Crystal record: FeCoPtNi (P2/m)

The starting structure is that of NiPt (P4/mmm), with 1/2 of the Pt replaced by Fe and 1/2 of the Ni replaced by Co in one ordered arrangement.

How was it computed?
PBEsol: plane-wave DFT (VASP), gave the structure
SevenNet-l3i5: machine-learned potential, relaxed for itself
r2SCAN+rVV10: meta-GGA DFT (VASP), relaxed for itself

Computing times, on virtual CPUs of a shared server
Method | k-points | One run
PBEsol (VASP) | 9×14×9 | 2.5 min on 2 CPUs
r2SCAN+rVV10 (VASP) | 9×14×9 | 3.4 min on 16 CPUs
SevenNet-l3i5 | n/a | under 1 s on 1 CPU
One run is the wall time to compute the 4-atom cell from scratch, at fixed geometry with those k-points, plus any analysis of its bands, orbitals and charges, which differs between methods.

The density of states is a broadened average over interpolated bands, and can be 20% or more from the value at the Fermi level itself. Bulk FeCoPtNi was computed with parallel spins. At its relaxed geometry under PBEsol, the lower of two antiparallel starts ends about 55 meV per magnetic atom higher, and no other order was tried. The k-mesh alone can make changes of about 3% in the density of states, so its trend here is hardly resolved.

What does the calculation predict?
Property | Method and value
Formation energy (eV/atom) | PBEsol gives −0.061, SevenNet-l3i5 gives −0.062
Bulk modulus (GPa) | SevenNet-l3i5 gives 197
Density of states within 0.4 eV of E_F (states/eV per atom) | PBEsol gives 0.98, r2SCAN+rVV10 gives 0.68

What has been measured?
A sample of this composition has been made, with a cell that fits Fm-3m (Kitagawa, 2022).

What is known of its stability?
At 0 K, SevenNet-l3i5 finds a vibration that is very soft or unstable.

Where are the atoms?
The crystal is monoclinic, P2/m (No. 10), with a = 4.349 Å, b = 2.627 Å, c = 4.406 Å, β = 107.9°. Its sites are Fe 1a (0, 0, 0); Co 1e (1/2, 1/2, 0); Ni 1f (0, 1/2, 1/2); Pt 1g (1/2, 0, 1/2).